Relaxed structures: Nb4CN3

Shear strain was applied to Nb4CN3 between [001] and [010]. The strain is the decrease of the right angle between them, in hundredths of a radian. Indices refer to the conventional cell of the ordered crystal (Cmmm). On the cubic axes of the simpler crystal in which C and N aren't told apart, [001] is of the type <110> and [010] is of the type <100>. Only the atoms relaxed in the strained cells.

Nb4CN3 (Cmmm), relaxed in r2SCAN (VASP):
{"group": "Cmmm", "cell": {"a": 6.279, "b": 8.869, "c": 3.135}, "sites": [["C", "2d", 0, 0, 0.5], ["N", "2c", 0, 0.5, 0.5], ["N", "4e", 0.25, 0.25, 0], ["Nb", "4g", 0.2369, 0, 0], ["Nb", "4j", 0, 0.2411, 0.5]]}

Nb4CN3 (Cmmm), relaxed in PBE (CP2K):
{"group": "Cmmm", "cell": {"a": 6.31, "b": 8.911, "c": 3.148}, "sites": [["C", "2d", 0, 0, 0.5], ["N", "2c", 0, 0.5, 0.5], ["N", "4e", 0.25, 0.25, 0], ["Nb", "4g", 0.2389, 0, 0], ["Nb", "4j", 0, 0.243, 0.5]]}

Nb4CN3 (Cmmm), +1.12% shear strain between [001] and [010], relaxed in r2SCAN (VASP):
{"group": "C2/m", "cell": {"a": 8.869, "b": 6.279, "c": 3.135, "beta": 90.64}, "sites": [["C", "2c", 0, 0, 0.5], ["N", "2d", 0, 0.5, 0.5], ["N", "4e", 0.25, 0.25, 0], ["Nb", "4g", 0, 0.2369, 0], ["Nb", "4i", 0.241, 0, 0.5004]]}

Nb4CN3 (Cmmm), +1.12% shear strain between [001] and [010], relaxed in PBEsol (Quantum ESPRESSO):
{"group": "C2/m", "cell": {"a": 8.801, "b": 6.232, "c": 3.108, "beta": 90.64}, "sites": [["C", "2c", 0, 0, 0.5], ["N", "2d", 0, 0.5, 0.5], ["N", "4e", 0.25, 0.25, 0], ["Nb", "4g", 0, 0.2399, 0], ["Nb", "4i", 0.2438, 0, 0.5007]]}

Nb4CN3 (Cmmm), +1.12% shear strain between [001] and [010], relaxed in PBE (CP2K):
{"group": "C2/m", "cell": {"a": 8.912, "b": 6.308, "c": 3.149, "beta": 90.64}, "sites": [["C", "2c", 0, 0, 0.5], ["N", "2d", 0, 0.5, 0.5], ["N", "4e", 0.25, 0.25, 0], ["Nb", "4g", 0, 0.239, 0], ["Nb", "4i", 0.243, 0, 0.501]]}

Nb4CN3 (Cmmm), +2.25% shear strain between [001] and [010], relaxed in r2SCAN (VASP):
{"group": "C2/m", "cell": {"a": 8.87, "b": 6.279, "c": 3.135, "beta": 91.29}, "sites": [["C", "2c", 0, 0, 0.5], ["N", "2d", 0, 0.5, 0.5], ["N", "4e", 0.25, 0.25, 0], ["Nb", "4g", 0, 0.2369, 0], ["Nb", "4i", 0.2411, 0, 0.5013]]}

Nb4CN3 (Cmmm), +2.25% shear strain between [001] and [010], relaxed in PBEsol (Quantum ESPRESSO):
{"group": "C2/m", "cell": {"a": 8.801, "b": 6.232, "c": 3.108, "beta": 91.29}, "sites": [["C", "2c", 0, 0, 0.5], ["N", "2d", 0, 0.5, 0.5], ["N", "4e", 0.25, 0.25, 0], ["Nb", "4g", 0, 0.24, 0], ["Nb", "4i", 0.2438, 0, 0.5015]]}

Nb4CN3 (Cmmm), +2.25% shear strain between [001] and [010], relaxed in PBE (CP2K):
{"group": "C2/m", "cell": {"a": 8.912, "b": 6.308, "c": 3.15, "beta": 91.29}, "sites": [["C", "2c", 0, 0, 0.5], ["N", "2d", 0, 0.5, 0.5], ["N", "4e", 0.25, 0.25, 0], ["Nb", "4g", 0, 0.239, 0], ["Nb", "4i", 0.2431, 0, 0.5019]]}

Nb4CN3 (Cmmm), +3.38% shear strain between [001] and [010], relaxed in r2SCAN (VASP):
{"group": "C2/m", "cell": {"a": 8.871, "b": 6.279, "c": 3.135, "beta": 91.94}, "sites": [["C", "2c", 0, 0, 0.5], ["N", "2d", 0, 0.5, 0.5], ["N", "4e", 0.25, 0.25, 0], ["Nb", "4g", 0, 0.2369, 0], ["Nb", "4i", 0.2412, 0, 0.5023]]}

Nb4CN3 (Cmmm), +3.38% shear strain between [001] and [010], relaxed in PBEsol (Quantum ESPRESSO):
{"group": "C2/m", "cell": {"a": 8.802, "b": 6.232, "c": 3.108, "beta": 91.94}, "sites": [["C", "2c", 0, 0, 0.5], ["N", "2d", 0, 0.5, 0.5], ["N", "4e", 0.25, 0.25, 0], ["Nb", "4g", 0, 0.24, 0], ["Nb", "4i", 0.2439, 0, 0.5025]]}

Nb4CN3 (Cmmm), +3.38% shear strain between [001] and [010], relaxed in PBE (CP2K):
{"group": "C2/m", "cell": {"a": 8.913, "b": 6.308, "c": 3.15, "beta": 91.94}, "sites": [["C", "2c", 0, 0, 0.5], ["N", "2d", 0, 0.5, 0.5], ["N", "4e", 0.25, 0.25, 0], ["Nb", "4g", 0, 0.2391, 0], ["Nb", "4i", 0.2432, 0, 0.5029]]}
